Computed properties of SrCo2Ga2 (Fddd)

This crystal was built from SrRh2Ga2 (Fddd) by replacing Rh by Co.

We optimised the atoms and lattice with plane-wave r2SCAN in our DFT code, keeping the symmetry. We then ran the hybrid HSE06 (our DFT code) on the result. For comparison we relaxed it with PBEsol (our DFT code) and the machine-learned potential PET-OMat-S.

Computing times, on virtual CPUs of a shared AMD EPYC server
Method | k-points | One run
r2SCAN (our DFT code) | 7×7×7 | 2.4 min on 1 CPU
r2SCAN (GPAW) | 7×7×7 | not given
PBEsol (our DFT code) | 7×7×7 | 82 s on 1 CPU
mBEEF (VASP) | 7×7×7 | not given
HSE06 (our DFT code) | 7×7×7 | 2.9 min on 12 CPUs
HSEsol (our DFT code) | 7×7×7 | 2.8 min on 12 CPUs
PET-OMat-S | n/a | under 1 s on 1 CPU
One run is the wall time to compute the 10-atom cell from scratch, at fixed geometry with those k-points, plus any analysis of its bands, orbitals and charges, which differs between methods.

The properties listed below are for a state with no moment on Co.

The crystal is orthorhombic, Fddd (No. 70, origin choice 1), with a = 5.730 Å, b = 10.140 Å, c = 12.508 Å. Its sites are Ga 16f (0, 0.1828, 0); Sr 8b (0, 0, 1/2); Co 16g (0, 0, 0.1146).

Band gap (eV): r2SCAN gives 0.06, HSE06 gives 0.26, PBEsol gives 0.00
Formation energy (eV/atom): r2SCAN gives −0.143, PBEsol gives −0.226, PET-OMat-S gives −0.218
Volume per atom (Å³): r2SCAN gives 18.17, PBEsol gives 17.71, PET-OMat-S gives 18.77
Bulk modulus (GPa): PBEsol gives 82, PET-OMat-S gives 72
Shear modulus (GPa): PBEsol gives 27, PET-OMat-S gives 27
Debye temperature from elasticity (K): PBEsol gives 261, PET-OMat-S gives 262
Highest TO phonon at Γ (cm⁻¹): PBEsol gives 318, PET-OMat-S gives 300

At 0 K, PBEsol finds no imaginary vibration at the zone centre.